Relaxed structures: LaRh6Se8

In LaRh6Se8, one Se atom in 16 (3-fold site) was replaced by B, N or P. All runs used one cell of 30 atoms, in which the atoms and the lattice relaxed.

B substituting for Se (3-fold site) in LaRh6Se8 (R-3), 1 in 16, relaxed in r2SCAN:
{"group": "R3", "cell": {"a": 9.391, "c": 23.376}, "sites": [["B", "3a", 0, 0, 0.8512], ["La", "3a", 0, 0, 0.5011], ["La", "3a", 0, 0, 0.9919], ["Rh", "9b", 0.0148, 0.8149, 0.3055], ["Rh", "9b", 0.0265, 0.8307, 0.8121], ["Rh", "9b", 0.1505, 0.4703, 0.8605], ["Rh", "9b", 0.1528, 0.4649, 0.3625], ["Se", "3a", 0, 0, 0.123], ["Se", "3a", 0, 0, 0.375], ["Se", "3a", 0, 0, 0.6272], ["Se", "9b", 0.0023, 0.6224, 0.879], ["Se", "9b", 0.0027, 0.6178, 0.3762], ["Se", "9b", 0.0499, 0.339, 0.9559], ["Se", "9b", 0.0563, 0.3385, 0.4585]]}

B substituting for Se (3-fold site) in LaRh6Se8 (R-3), 1 in 16, relaxed in PBEsol:
{"group": "R3", "cell": {"a": 9.245, "c": 23.211}, "sites": [["B", "3a", 0, 0, 0.1458], ["La", "3a", 0, 0, 0.0095], ["La", "3a", 0, 0, 0.4985], ["Rh", "9b", 0.0138, 0.196, 0.807], ["Rh", "9b", 0.0236, 0.2028, 0.3042], ["Rh", "9b", 0.1489, 0.6833, 0.3605], ["Rh", "9b", 0.1652, 0.6957, 0.8546], ["Se", "3a", 0, 0, 0.3741], ["Se", "3a", 0, 0, 0.6232], ["Se", "3a", 0, 0, 0.8796], ["Se", "9b", 0.0026, 0.3893, 0.8755], ["Se", "9b", 0.0062, 0.3825, 0.3783], ["Se", "9b", 0.0455, 0.7114, 0.4537], ["Se", "9b", 0.0511, 0.7177, 0.9559]]}

N substituting for Se (3-fold site) in LaRh6Se8 (R-3), 1 in 16, relaxed in r2SCAN:
{"group": "R3", "cell": {"a": 9.445, "c": 22.897}, "sites": [["La", "3a", 0, 0, 0.0327], ["La", "3a", 0, 0, 0.4975], ["N", "3a", 0, 0, 0.1364], ["Rh", "9b", 0.0147, 0.1943, 0.8083], ["Rh", "9b", 0.0259, 0.2031, 0.3026], ["Rh", "9b", 0.1475, 0.6816, 0.3596], ["Rh", "9b", 0.1716, 0.6863, 0.8547], ["Se", "3a", 0, 0, 0.3718], ["Se", "3a", 0, 0, 0.624], ["Se", "3a", 0, 0, 0.8815], ["Se", "9b", 0.0002, 0.3881, 0.8736], ["Se", "9b", 0.0127, 0.3853, 0.3762], ["Se", "9b", 0.0465, 0.7072, 0.4559], ["Se", "9b", 0.0573, 0.7196, 0.9544]]}

N substituting for Se (3-fold site) in LaRh6Se8 (R-3), 1 in 16, relaxed in PBEsol:
{"group": "R3", "cell": {"a": 9.298, "c": 22.736}, "sites": [["La", "3a", 0, 0, 0.5026], ["La", "3a", 0, 0, 0.9692], ["N", "3a", 0, 0, 0.8646], ["Rh", "9b", 0.0162, 0.8141, 0.3076], ["Rh", "9b", 0.023, 0.839, 0.8125], ["Rh", "9b", 0.1542, 0.4718, 0.8574], ["Rh", "9b", 0.1584, 0.463, 0.3639], ["Se", "3a", 0, 0, 0.1159], ["Se", "3a", 0, 0, 0.3775], ["Se", "3a", 0, 0, 0.6268], ["Se", "9b", 0.0004, 0.6096, 0.3798], ["Se", "9b", 0.0026, 0.391, 0.1255], ["Se", "9b", 0.0034, 0.6243, 0.8782], ["Se", "9b", 0.0509, 0.346, 0.9563]]}

P substituting for Se (3-fold site) in LaRh6Se8 (R-3), 1 in 16, relaxed in r2SCAN:
{"group": "R3", "cell": {"a": 9.365, "c": 23.616}, "sites": [["La", "3a", 0, 0, 0.0031], ["La", "3a", 0, 0, 0.4998], ["P", "3a", 0, 0, 0.1297], ["Rh", "9b", 0.0143, 0.1988, 0.8062], ["Rh", "9b", 0.021, 0.2019, 0.3055], ["Rh", "9b", 0.1493, 0.6821, 0.3619], ["Rh", "9b", 0.1601, 0.6892, 0.8571], ["Se", "3a", 0, 0, 0.3738], ["Se", "3a", 0, 0, 0.6262], ["Se", "3a", 0, 0, 0.8748], ["Se", "9b", 0.0052, 0.3877, 0.8765], ["Se", "9b", 0.0052, 0.3826, 0.378], ["Se", "9b", 0.0467, 0.7104, 0.4553], ["Se", "9b", 0.0515, 0.7137, 0.9571]]}

P substituting for Se (3-fold site) in LaRh6Se8 (R-3), 1 in 16, relaxed in PBEsol:
{"group": "R3", "cell": {"a": 9.196, "c": 23.542}, "sites": [["La", "3a", 0, 0, 0.0028], ["La", "3a", 0, 0, 0.4998], ["P", "3a", 0, 0, 0.1278], ["Rh", "9b", 0.0155, 0.1993, 0.8067], ["Rh", "9b", 0.0227, 0.2029, 0.3061], ["Rh", "9b", 0.1496, 0.6836, 0.3612], ["Rh", "9b", 0.1596, 0.6906, 0.857], ["Se", "3a", 0, 0, 0.3756], ["Se", "3a", 0, 0, 0.6245], ["Se", "3a", 0, 0, 0.8766], ["Se", "9b", 0.0034, 0.3863, 0.8777], ["Se", "9b", 0.0034, 0.3812, 0.3792], ["Se", "9b", 0.0454, 0.7108, 0.4542], ["Se", "9b", 0.0505, 0.7141, 0.9556]]}
